Hexagonal Fe12As3P4 from first principles

The starting structure is that of V12P7 (P-6), with V replaced by Fe, and the P on one of its sites replaced by As.

VASP relaxed the atoms and the lattice in PBE, with PBE PAW potentials (P, Fe_pv, As), a 520 eV cutoff, Gaussian smearing of 0.1 eV and 4×4×8 k-points along the computed cell's own vectors. The spins are collinear and spin–orbit coupling is left out, so no moment has an orbital part. An atom's moment is the part within a sphere round it, so the atoms' moments needn't add up to the cell's. In a test, such moments on V to Ni lay typically 0.2 to 0.4 μB from measured ordered moments.

Computing times, on virtual CPUs of a shared Intel Xeon server
Method | k-points | Work | Runs | Total CPU time
PBE (VASP) | 4×4×8 | 1 cell of 19 atoms, relaxed | 4 | 7.7 h
A total includes any relaxation, mostly from another method's geometry, and further runs for band edges, spin states, other properties or references, whose cells and meshes can differ.

The PBE formation energy is against the pure elements, each relaxed by the same method, and has no fitted corrections. In a test on known compounds, such values lay typically 0.05 eV per atom from measured enthalpies, and over 0.18 in one case of ten. It doesn't show whether the crystal is stable against other compounds.

The crystal is hexagonal, P-6 (No. 174), with a = 8.527 Å, c = 3.514 Å. These and the sites are of the conventional cell, and the computed one has 19 atoms.

Element | Site | Position | Spin moment in PBE (μB)
P | 3k | 0.2175, 0.0496, 1/2 | −0.06
P | 1f | 2/3, 1/3, 1/2 | −0.04
Fe | 3j | 0.4562, 0.1422, 0 | 2.18
Fe | 3j | 0.1380, 0.1875, 0 | 1.20
Fe | 3k | 0.6627, 0.0788, 1/2 | 0.58
Fe | 3k | 0.1669, 0.4569, 1/2 | 0.94
As | 3j | 0.1133, 0.6194, 0 | −0.06

Net spin moment of the 19-atom cell: PBE gives 13.88 μB
Formation energy: PBE gives −0.287 eV/atom
Volume: PBE gives 11.64 Å³ per atom

In PBE the state given has parallel spins, and no gap or one of under 0.1 eV. Its spins started with sizes of 3 μB on Fe. The crystal was first relaxed from a start with parallel spins, and two other patterns of signs were then tried at that geometry. Both ended with much the same moments as the first. An order that wasn't tried may lie lower. The relaxation kept the symmetry of the atoms and their starting spins. Any distortions of under 0.02 Å were then averaged out.